Computed properties of V6MnCo (Cmmm)

V6MnCo was built from V6MnCo (P4/mmm) by rearranging the Mn and Co atoms into a pattern of space group Cmmm.

Our DFT code relaxed the cell in r2SCAN, with our DFT code's soft PAW datasets, plane waves to 500 eV, Gaussian smearing of 0.1 eV. That geometry also served for the hybrid HSE06 (our DFT code). A copy was also relaxed with PBEsol (our DFT code) and the machine-learned potential MACE-MPA-0.

Computing times, on virtual CPUs of a shared AMD EPYC server
Method | k-points | One run
r2SCAN (our DFT code) | 5×5×5 | 2.3 min on 2 CPUs
r2SCAN (GPAW) | 5×5×5 | not given
PBEsol (our DFT code) | 5×5×5 | 2 min on 1 CPU
r2SCAN+rVV10 (our DFT code) | 5×5×5 | 82 s on 2 CPUs
HSE06 (our DFT code) | 5×5×5 | 2.3 min on 16 CPUs
HISS (our DFT code) | 5×5×5 | 1.9 min on 16 CPUs
MACE-MPA-0 | n/a | under 1 s on 1 CPU
One run is the wall time to compute the 24-atom cell from scratch, at fixed geometry with those k-points, plus any analysis of its bands, orbitals and charges, which differs between methods.

The properties listed below are for a state with no moment on Co or Mn. The formation energy's elemental references include antiferromagnetic fcc Mn. HSE06 tends to make a metal's bands too wide and its moments too large, so a GGA is often nearer to measurement. The density of states is a broadened average over interpolated bands, and can be 20% or more from the value at the Fermi level itself. The k-mesh alone can make changes of about 3% in the density of states, so its trend here is hardly resolved.

The crystal is orthorhombic, Cmmm (No. 65), with a = 5.806 Å, b = 17.413 Å, c = 5.806 Å. Its sites are V 4i (0, 0.1682, 0), 2b (0, 1/2, 0), 4j (0, 0.3347, 1/2), 2d (0, 0, 1/2), 16r (0.247, 0.0833, 0.249), 8m (1/4, 1/4, 0.255); Mn 4j (0, 0.1670, 1/2), 2a (0, 0, 0); Co 2c (0, 1/2, 1/2), 4i (0, 0.3336, 0).

Formation energy (eV/atom): r2SCAN gives −0.086, PBEsol gives −0.170, MACE-MPA-0 gives −0.130
Volume per atom (Å³): r2SCAN gives 12.23, PBEsol gives 12.00, MACE-MPA-0 gives 12.64
Bulk modulus (GPa): MACE-MPA-0 gives 205
Density of states within 0.4 eV of E_F (states/eV per atom): r2SCAN gives 0.85, HSE06 gives 0.66, PBEsol gives 0.87

It has no band gap in r2SCAN, and the states at the Fermi level are mainly V d. It has none in HSE06 or HISS either.

At 0 K, MACE-MPA-0 finds no imaginary vibration at the zone centre.